Na3LiNb4O12 (R3)

This crystal was derived from LiNbO3 (R3c) by replacing 75% of the Li by Na in an ordered pattern.

The geometry is from PBEsol (VASP, 520 eV cutoff) under symmetry constraints. Values from the machine-learned potential SevenNet-l3i5 follow a separate relaxation.

Computing times, on virtual CPUs of a shared server
Method | k-points | One run
PBEsol (VASP) | 5×5×5 | 3.3 min on 4 CPUs
SevenNet-l3i5 | n/a | 1.6 s on 1 CPU
One run is the wall time to compute the 20-atom cell from scratch, at fixed geometry with those k-points, plus any analysis of its bands, orbitals and charges, which differs between methods.

The crystal is trigonal (R3). Its primitive cell in extended XYZ format, in Å:
20
Lattice="-5.4204 0 0 -2.7102 -4.6942 0 0 3.1295 9.1692" pbc="T T T"
Li -5.42 -3.129 0.644
Na -2.71 -1.565 5.571
Na -5.42 0 3.299
Na -2.71 1.565 7.87
O -6.558 -1.095 8.26
O -3.838 -2.672 3.641
O -5.8 1.533 8.26
O -3.105 -0.034 3.641
O -3.903 -0.438 8.26
O -6.608 -1.988 3.641
O -5.039 -1.588 5.935
O -2.19 -3.141 1.345
O -4.235 1.124 5.935
O -1.606 -0.326 1.345
O -1.566 0.464 5.935
O -4.335 -1.227 1.345
Nb -5.42 -3.129 4.554
Nb -5.42 0 0.041
Nb -5.42 0 6.868
Nb -2.71 -1.565 2.267

Property | PBEsol | SevenNet-l3i5
Band gap (eV) | 2.91 | n/a
Formation energy (eV/atom) | −2.614 | −2.424
Volume per atom (Å³) | 11.67 | 12.33
Bulk modulus (GPa) | n/a | 88

In PBEsol the gap is direct in this ordered cell; the valence edge is mainly O p; the conduction edge is mainly Nb d.

The measured lattice constant a is 5.4575 Å at 293 K (Dixon et al., 2017; on samples of about this composition whose sites are disordered), while PBEsol gives 5.420 Å for the parent's cell size. The measured lattice constant c is 13.7441 Å at 293 K (Dixon et al., 2017; on samples of about this composition whose sites are disordered), while PBEsol gives 13.754 Å for the parent's cell size.

At 0 K, SevenNet-l3i5 finds no imaginary vibration in a supercell of 80 atoms. Its PBEsol energy of mixing from LiNbO3 and NaNbO3 in the R3c structure is +12 meV/atom.